Relaxed structures: TiCo2Al

Films of TiCo2Al with (110) faces were cut to different thicknesses. Each has the bulk's composition, and bare surfaces. The in-plane lattice was held at the bulk's, and all atoms relaxed.

The (110) surface of TiCo2Al (Fm-3m), 4.1 Å film, spin-polarized, relaxed in r2SCAN (our DFT code) (doubtful):
8
Lattice="4.1006 0 0 0 5.7992 0 0 0 15.0373" pbc="T T F"
Al 2.05 0 6.458
Ti 2.05 2.9 6.499
Co 0 1.339 6.626
Co 0 4.46 6.626
Co 2.05 1.561 8.411
Co 2.05 4.238 8.411
Ti 0 0 8.538
Al 0 2.9 8.579

The (110) surface of TiCo2Al (Fm-3m), 4.1 Å film, spin-polarized, relaxed in PBEsol (VASP):
8
Lattice="4.0717 0 0 0 5.7582 0 0 0 15.0373" pbc="T T F"
Al 2.036 0 6.399
Ti 2.036 2.879 6.54
Co 0 1.331 6.654
Co 0 4.428 6.654
Co 2.036 1.549 8.383
Co 2.036 4.21 8.383
Ti 0 0 8.497
Al 0 2.879 8.638

The (110) surface of TiCo2Al (Fm-3m), 6.1 Å film, spin-polarized, relaxed in r2SCAN (our DFT code):
12
Lattice="4.1006 0 0 0 5.7992 0 0 0 17.0745" pbc="T T F"
Al 2.05 0 6.47
Ti 2.05 2.9 6.513
Co 0 1.402 6.552
Co 0 4.397 6.552
Ti 0 0 8.537
Co 2.05 1.495 8.537
Al 0 2.9 8.537
Co 2.05 4.304 8.537
Co 0 1.402 10.522
Co 0 4.397 10.522
Al 2.05 0 10.605
Ti 2.05 2.9 10.561

The (110) surface of TiCo2Al (Fm-3m), 6.1 Å film, spin-polarized, relaxed in PBEsol (VASP):
12
Lattice="4.0717 0 0 0 5.7582 0 0 0 17.0745" pbc="T T F"
Al 2.036 0 6.394
Ti 2.036 2.879 6.497
Co 0 1.386 6.643
Co 0 4.372 6.643
Ti 0 0 8.537
Co 2.036 1.474 8.537
Al 0 2.879 8.537
Co 2.036 4.285 8.537
Co 0 1.386 10.431
Co 0 4.372 10.431
Ti 2.036 2.879 10.578
Al 2.036 0 10.681

The (110) surface of TiCo2Al (Fm-3m), 8.1 Å film, spin-polarized, relaxed in r2SCAN (our DFT code):
16
Lattice="4.1006 0 0 0 5.7992 0 0 0 19.1118" pbc="T T F"
Al 2.05 0 6.472
Co 0 1.41 6.545
Ti 2.05 2.9 6.524
Co 0 4.389 6.545
Ti 0 0 8.522
Co 2.05 1.466 8.521
Al 0 2.9 8.525
Co 2.05 4.333 8.521
Al 2.05 0 10.586
Co 0 1.433 10.591
Ti 2.05 2.9 10.59
Co 0 4.366 10.591
Ti 0 0 12.588
Co 2.05 1.49 12.567
Al 0 2.9 12.64
Co 2.05 4.31 12.567

The (110) surface of TiCo2Al (Fm-3m), 8.1 Å film, spin-polarized, relaxed in PBEsol (VASP):
16
Lattice="4.0717 0 0 0 5.7582 0 0 0 19.1118" pbc="T T F"
Al 2.036 0 6.382
Ti 2.036 2.879 6.51
Co 0 1.381 6.658
Co 0 4.378 6.658
Ti 0 0 8.527
Co 2.036 1.449 8.525
Al 0 2.879 8.548
Co 2.036 4.309 8.525
Al 2.036 0 10.564
Co 0 1.43 10.587
Ti 2.036 2.879 10.585
Co 0 4.329 10.587
Co 2.036 1.498 12.454
Co 2.036 4.26 12.454
Ti 0 0 12.602
Al 0 2.879 12.73
